Relaxed structures: ZnBi2O6

One point defect at a time was put into ZnBi2O6: O vacancy; Zn-on-Bi antisite; Bi interstitial. The perfect cell has 27 atoms. Its lattice was held, and the atoms relaxed.

ZnBi2O6 (P-31m), relaxed in r2SCAN:
{"group": "P-31m", "cell": {"a": 5.452, "c": 4.468}, "sites": [["Bi", "2c", "1/3", "2/3", 0], ["O", "6k", 0, 0.3397, 0.2492], ["Zn", "1b", 0, 0, 0.5]]}

A neutral O vacancy in ZnBi2O6 (P-31m), 27-atom cell, relaxed in r2SCAN:
26
Lattice="2.7259 -4.7214 -4.4684 -5.4518 0 -4.4684 2.7259 4.7214 -4.4684" pbc="T T T"
Zn -0.13 -0.442 -10.674
O 0.993 1.143 -10.397
O 3.533 0.014 -10.008
O -1.907 0.066 -10.037
O -1.751 -3.12 -9.887
O -1.747 3.35 -9.9
O 0.828 -1.815 -9.659
Bi 2.576 1.551 -8.854
Bi -2.534 1.624 -8.644
Bi -0.002 -3.455 -8.426
O -0.694 1.651 -7.912
O 1.837 -0.04 -7.752
O -1.302 -1.531 -7.677
Zn 0.073 0.289 -6.666
Bi -2.478 -1.61 -5.897
O 0.752 -1.649 -5.726
O -1.791 0.311 -5.737
O 1.21 1.731 -5.527
Bi 2.577 -1.568 -4.731
Bi 0.045 3.086 -4.422
O -1.393 -1.621 -3.994
O 1.837 -0.062 -3.355
O 1.624 -2.849 -3.322
O -0.652 1.538 -3.242
O 1.872 3.204 -3.245
Zn 0.166 0.182 -2.064

A neutral O vacancy in ZnBi2O6 (P-31m), 27-atom cell, relaxed in PBEsol:
26
Lattice="2.7311 -4.7304 -4.4484 -5.4622 0 -4.4484 2.7311 4.7304 -4.4484" pbc="T T T"
Zn -0.119 -0.43 -10.577
O 1.001 1.157 -10.412
O 3.546 0.016 -9.992
O -1.914 0.082 -10.001
O -1.741 -3.154 -9.851
O -1.777 3.347 -9.82
O 0.849 -1.825 -9.625
Bi 2.55 1.569 -8.848
Bi -2.52 1.61 -8.538
Bi 0 -3.46 -8.374
O -0.64 1.645 -7.867
O -1.284 -1.532 -7.689
O 1.842 -0.029 -7.72
Zn 0.093 0.293 -6.594
Bi -2.527 -1.584 -5.945
O 0.735 -1.614 -5.73
O -1.787 0.332 -5.734
O 1.227 1.713 -5.47
Bi 2.585 -1.583 -4.753
Bi 0.063 3.09 -4.386
O -1.444 -1.611 -4.017
O 1.616 -2.849 -3.331
O 1.846 -0.115 -3.293
O -0.653 1.538 -3.193
O 1.885 3.217 -3.191
Zn 0.116 0.156 -2.004

A neutral O vacancy in ZnBi2O6 (P-31m), 27-atom cell, relaxed in r2SCAN+D3(BJ):
26
Lattice="2.7196 -4.7105 -4.4357 -5.4392 0 -4.4357 2.7196 4.7105 -4.4357" pbc="T T T"
Zn -0.127 -0.422 -10.609
O 1.001 1.149 -10.311
O -1.901 0.078 -9.969
O 3.527 0.025 -9.946
O -1.745 -3.125 -9.821
O -1.753 3.341 -9.819
O 0.817 -1.81 -9.606
Bi 2.574 1.554 -8.762
Bi -2.532 1.619 -8.564
Bi -0.007 -3.446 -8.345
O -0.684 1.656 -7.853
O 1.832 -0.053 -7.695
O -1.288 -1.519 -7.623
Zn 0.068 0.27 -6.623
Bi -2.48 -1.604 -5.845
O 0.746 -1.652 -5.683
O -1.79 0.313 -5.694
O 1.215 1.718 -5.501
Bi 2.582 -1.566 -4.712
Bi 0.04 3.075 -4.42
O -1.379 -1.601 -3.937
O 1.643 -2.85 -3.286
O 1.829 -0.075 -3.329
O -0.649 1.54 -3.224
O 1.856 3.202 -3.224
Zn 0.141 0.165 -2.051

A neutral Zn-on-Bi antisite in ZnBi2O6 (P-31m), 27-atom cell, relaxed in r2SCAN:
{"group": "R32", "cell": {"a": 9.443, "c": 13.405}, "sites": [["Bi", "6c", 0, 0, 0.1671], ["Bi", "9e", 0, 0.3188, 0.5], ["O", "18f", 0.097, 0.2208, 0.75], ["O", "18f", 0.099, 0.8858, 0.4188], ["O", "18f", 0.1102, 0.8885, 0.0838], ["Zn", "3b", 0, 0, 0.5], ["Zn", "9d", 0, 0.6651, 0]]}

A neutral Zn-on-Bi antisite in ZnBi2O6 (P-31m), 27-atom cell, relaxed in PBEsol:
{"group": "R32", "cell": {"a": 9.461, "c": 13.345}, "sites": [["Bi", "6c", 0, 0, 0.1675], ["Bi", "9e", 0, 0.318, 0.5], ["O", "18f", 0.0972, 0.2213, 0.7487], ["O", "18f", 0.098, 0.8852, 0.4181], ["O", "18f", 0.1097, 0.8877, 0.0831], ["Zn", "3b", 0, 0, 0.5], ["Zn", "9d", 0, 0.6645, 0]]}

A neutral Zn-on-Bi antisite in ZnBi2O6 (P-31m), 27-atom cell, relaxed in r2SCAN+D3(BJ):
{"group": "R32", "cell": {"a": 9.421, "c": 13.307}, "sites": [["Bi", "6c", 0, 0, 0.1678], ["Bi", "9e", 0, 0.3189, 0.5], ["O", "18f", 0.0974, 0.2213, 0.7492], ["O", "18f", 0.0984, 0.8855, 0.4186], ["O", "18f", 0.11, 0.8886, 0.0836], ["Zn", "3b", 0, 0, 0.5], ["Zn", "9d", 0, 0.6654, 0]]}

A neutral Bi interstitial in ZnBi2O6 (P-31m), 27-atom cell, relaxed in r2SCAN:
28
Lattice="2.7259 -4.7214 -4.4684 -5.4518 0 -4.4684 2.7259 4.7214 -4.4684" pbc="T T T"
Zn -0.051 -0.077 -11.402
O -1.895 -3.15 -9.977
O 3.649 -0.044 -9.871
O 0.881 -1.418 -9.776
O -1.482 -0.256 -9.773
O 0.886 1.492 -9.705
Bi -2.792 -1.716 -8.763
Bi 2.778 -1.658 -8.759
Bi 0.041 0.023 -8.07
O -1.135 1.929 -7.856
O -1.065 -1.866 -7.56
O 2.216 -0.17 -7.506
Bi -2.737 1.608 -6.478
Bi -0.033 -3.226 -6.391
Bi 2.857 1.58 -6.204
O -4.22 -1.274 -5.636
O -1.678 -0.019 -5.55
O 0.544 1.584 -5.586
O 0.887 -1.582 -5.48
Zn 0.052 -0.013 -4.524
Bi -2.664 -1.37 -4.303
O 1.841 0.075 -3.464
O 1.928 3.062 -3.378
O 1.798 -3.214 -3.173
O -0.838 -1.389 -3.222
O -0.955 1.461 -3.163
O -3.661 0.078 -3.149
Zn -0.06 0.001 -1.82

A neutral Bi interstitial in ZnBi2O6 (P-31m), 27-atom cell, relaxed in PBEsol:
28
Lattice="2.7311 -4.7304 -4.4484 -5.4622 0 -4.4484 2.7311 4.7304 -4.4484" pbc="T T T"
Zn -0.06 -0.082 -11.346
O -1.919 -3.165 -9.932
O 3.661 -0.051 -9.814
O 0.877 -1.401 -9.724
O -1.476 -0.266 -9.733
O 0.876 1.489 -9.654
Bi -2.804 -1.725 -8.708
Bi 2.773 -1.663 -8.706
Bi 0.043 0.033 -8.012
O -1.158 1.925 -7.858
O -1.059 -1.857 -7.519
O 2.211 -0.149 -7.448
Bi -2.749 1.611 -6.436
Bi -0.037 -3.239 -6.348
Bi 2.864 1.583 -6.129
O -4.198 -1.267 -5.652
O 0.543 1.588 -5.591
O 0.892 -1.574 -5.467
O -1.654 -0.025 -5.531
Zn 0.063 -0.01 -4.505
Bi -2.656 -1.37 -4.277
O 1.846 0.099 -3.483
O 1.947 3.069 -3.394
O 1.78 -3.239 -3.157
O -0.816 -1.402 -3.195
O -0.958 1.443 -3.156
O -3.685 0.086 -3.147
Zn -0.066 -0.01 -1.805

A neutral Bi interstitial in ZnBi2O6 (P-31m), 27-atom cell, relaxed in r2SCAN+D3(BJ):
28
Lattice="2.7196 -4.7105 -4.4357 -5.4392 0 -4.4357 2.7196 4.7105 -4.4357" pbc="T T T"
Zn -0.048 -0.072 -11.304
O -1.892 -3.14 -9.906
O 3.649 -0.054 -9.797
O 0.877 -1.416 -9.706
O -1.466 -0.271 -9.694
O 0.877 1.474 -9.625
Bi -2.793 -1.709 -8.684
Bi 2.767 -1.653 -8.689
Bi 0.034 0.023 -7.967
O -1.171 1.92 -7.837
O -1.067 -1.879 -7.496
O 2.216 -0.16 -7.443
Bi -2.734 1.613 -6.423
Bi -0.033 -3.226 -6.331
Bi 2.86 1.569 -6.114
O -4.171 -1.262 -5.631
O 0.518 1.595 -5.579
O -1.674 -0.014 -5.527
O 0.884 -1.571 -5.449
Zn 0.052 0 -4.498
Bi -2.649 -1.372 -4.269
O 1.841 0.107 -3.454
O 1.928 3.058 -3.36
O 1.78 -3.217 -3.152
O -0.827 -1.389 -3.203
O -3.65 0.072 -3.128
O -0.955 1.454 -3.144
Zn -0.052 -0.006 -1.806
